Relaxed structures: Cd5ZnTe6

In Cd5ZnTe6, one Te atom in 12 (next to 3 Cd and 1 Zn) was replaced by Se or Sb. All runs used one cell of 24 atoms, in which the atoms and the lattice relaxed.

Cd5ZnTe6 (I222), relaxed in PBEsol (VASP):
{"group": "I222", "cell": {"a": 4.535, "b": 7.683, "c": 20.28}, "sites": [["Cd", "2a", 0, 0, 0], ["Cd", "8k", 0.2391, 0.2618, 0.1643], ["Te", "4i", 0, 0, 0.2466], ["Te", "8k", 0.2387, 0.2377, 0.4202], ["Zn", "2c", 0, 0, 0.5]]}

Cd5ZnTe6 (started in I222), relaxed in vdW-DF (SIESTA):
{"group": "C2", "cell": {"a": 9.277, "b": 21.498, "c": 4.7, "beta": 120.44}, "sites": [["Cd", "2a", 0, 0.5, 0], ["Cd", "4c", 0.2428, 0.8351, 0.9855], ["Cd", "4c", 0.2428, 0.1649, 0.4999], ["Te", "2a", 0, 0.2523, 0], ["Te", "2a", 0, 0.7477, 0], ["Te", "4c", 0.2391, 0.0803, 0.9985], ["Te", "4c", 0.2391, 0.9197, 0.4796], ["Zn", "2a", 0, 0, 0]]}

Se substituting for Te (next to 3 Cd and 1 Zn) in Cd5ZnTe6 (I222), 1 in 12, relaxed in PBEsol (VASP):
24
Lattice="-2.737 -4.5289 7.1586 2.7288 -4.4806 -7.1313 8.0695 2.238 7.1532" pbc="T T T"
Cd 1.39 -3.716 -3.567
Te 6.035 -3.691 -1.811
Te 2.139 -4.957 -1.124
Cd 3.732 -2.678 -0.531
Zn 0.01 -1.514 0.021
Te 8.636 -2.671 1.14
Te 4.781 -1.563 1.847
Te 4.799 -5.983 1.876
Te 0.846 -7.107 2.22
Te 0.813 -2.576 2.316
Cd 2.405 -4.845 2.871
Cd 2.463 -0.338 2.883
Cd 5.704 -2.683 4.3
Cd 5.676 -6.989 4.376
Se 7.213 -4.832 4.922
Te 7.213 -0.332 4.888
Te 3.315 -3.789 5.338
Te -0.592 -4.929 6.033
Cd 1.062 -2.699 6.652
Zn 8.009 -3.832 7.069
Cd 4.306 -0.449 7.643
Cd 4.274 -4.94 7.729
Te 5.906 -2.697 8.295
Cd 6.602 -1.449 10.778

Se substituting for Te (next to 3 Cd and 1 Zn) in Cd5ZnTe6 (I222), 1 in 12, relaxed in vdW-DF (SIESTA):
24
Lattice="-2.8435 -4.6865 7.4282 2.8324 -4.6393 -7.4026 8.5651 2.3211 7.4953" pbc="T T T"
Cd 1.436 -3.638 -3.703
Te 6.366 -3.708 -1.817
Te 2.283 -5.16 -1.236
Cd 3.886 -2.874 -0.333
Zn 0.007 -1.398 0.015
Te 9.091 -2.804 1.326
Te 5.049 -1.47 1.942
Te 5.053 -6.051 1.951
Te 0.951 -7.405 2.284
Te 0.914 -2.72 2.363
Cd 2.472 -5.148 3.268
Cd 2.538 -0.484 3.272
Cd 6.105 -2.906 4.259
Se 7.6 -5.032 5.194
Te 7.604 -0.386 5.181
Te 3.544 -3.785 5.596
Te -0.554 -5.14 6.185
Cd 1.089 -2.899 7.108
Zn 8.507 -3.799 7.403
Cd 4.666 -0.573 7.803
Cd 4.642 -5.211 7.878
Te 6.267 -2.825 8.741
Cd 7.043 -1.259 11.265
Cd 3.257 -2.742 11.709

Sb substituting for Te (next to 3 Cd and 1 Zn) in Cd5ZnTe6 (I222), 1 in 12, relaxed in PBEsol (VASP):
24
Lattice="-2.7418 -4.5551 7.2129 2.7461 -4.5581 -7.2131 7.981 2.2746 7.1831" pbc="T T T"
Te 5.97 -3.808 -1.83
Te 2.117 -5.029 -1.13
Cd 3.689 -2.726 -0.529
Zn 0.014 -1.496 -0.016
Te 8.59 -2.726 1.131
Te 4.748 -6.087 1.845
Te 4.744 -1.469 1.774
Te 0.838 -7.167 2.313
Te 0.866 -2.621 2.255
Cd 2.425 -4.906 2.938
Cd 2.41 -0.343 2.911
Cd 9.335 -1.509 3.602
Cd 5.678 -2.695 4.127
Cd 5.573 -7.111 4.394
Sb 7.15 -4.886 4.925
Te 7.119 -0.334 4.91
Te 3.279 -3.737 5.353
Te -0.601 -4.981 6.008
Cd 0.983 -2.739 6.709
Zn 7.924 -3.876 7.199
Cd 4.301 -5.005 7.652
Cd 4.263 -0.462 7.713
Te 5.835 -2.721 8.362
Cd 6.556 -1.355 10.758

Sb substituting for Te (next to 3 Cd and 1 Zn) in Cd5ZnTe6 (I222), 1 in 12, relaxed in vdW-DF (SIESTA):
24
Lattice="-2.8543 -4.703 7.4675 2.8525 -4.71 -7.4727 8.5411 2.3589 7.5318" pbc="T T T"
Cd 1.424 -3.673 -3.717
Te 6.349 -3.805 -1.848
Te 2.277 -5.21 -1.223
Cd 3.883 -2.882 -0.371
Zn 0.019 -1.409 -0.01
Te 9.096 -2.822 1.295
Te 5.022 -6.153 1.925
Te 5.027 -1.418 1.89
Te 0.953 -7.459 2.342
Te 0.975 -2.76 2.312
Cd 2.509 -5.21 3.319
Cd 2.512 -0.501 3.293
Cd 6.135 -2.95 4.077
Sb 7.584 -5.106 5.237
Te 7.578 -0.407 5.223
Te 3.523 -3.764 5.609
Te -0.561 -5.175 6.193
Cd 1.057 -2.914 7.115
Zn 8.478 -3.813 7.527
Cd 4.639 -5.218 7.878
Cd 4.635 -0.567 7.863
Te 6.224 -2.825 8.812
Cd 7.071 -1.134 11.245
Cd 3.211 -2.765 11.809
